Trigonal In3GaTe4 from first principles

This crystal was modelled from In3GaSe4 (P3m1; itself made from InSe by substitution) by replacing Se by Te.

Method
Structure relaxed by PBE+D3(BJ) in the program GPAW. Also run on that structure: the hybrid PBE0@PBE (GPAW).

Computing times, on virtual CPUs of a shared server
Method | k-points | One run
PBE+D3(BJ) (GPAW) | 8×8×2 | 2 min on 2 CPUs
PBE0@PBE (GPAW) | 4×4×1 | 64 s on 2 CPUs
One run is the wall time to compute the 8-atom cell from scratch, at fixed geometry with those k-points, plus any analysis of its bands, orbitals and charges, which differs between methods.

Spin-orbit coupling is left out of the properties listed below, though the crystal holds Te.

Structure
data_In3GaTe4
_symmetry_space_group_name_H-M 'P3m1'
_symmetry_Int_Tables_number 156
_cell_length_a 4.236
_cell_length_b 4.236
_cell_length_c 17.326
_cell_angle_alpha 90
_cell_angle_beta 90
_cell_angle_gamma 120
loop_
_atom_site_label
_atom_site_fract_x
_atom_site_fract_y
_atom_site_fract_z
Ga1 0.3333 0.6667 0.1704
Te1 0.3333 0.6667 0.5881
Te2 0.6667 0.3333 0.1001
Te3 0.6667 0.3333 0.404
Te4 0.3333 0.6667 0.9141
In1 0.3333 0.6667 0.3212
In2 0.6667 0.3333 0.8311
In3 0.6667 0.3333 0.671

Properties
Property | PBE+D3(BJ) | PBE0@PBE
Band gap (eV) | 0.15 | 1.25
Formation energy (eV/atom) | −0.271 | n/a
Volume per atom (Å³) | 33.65 | n/a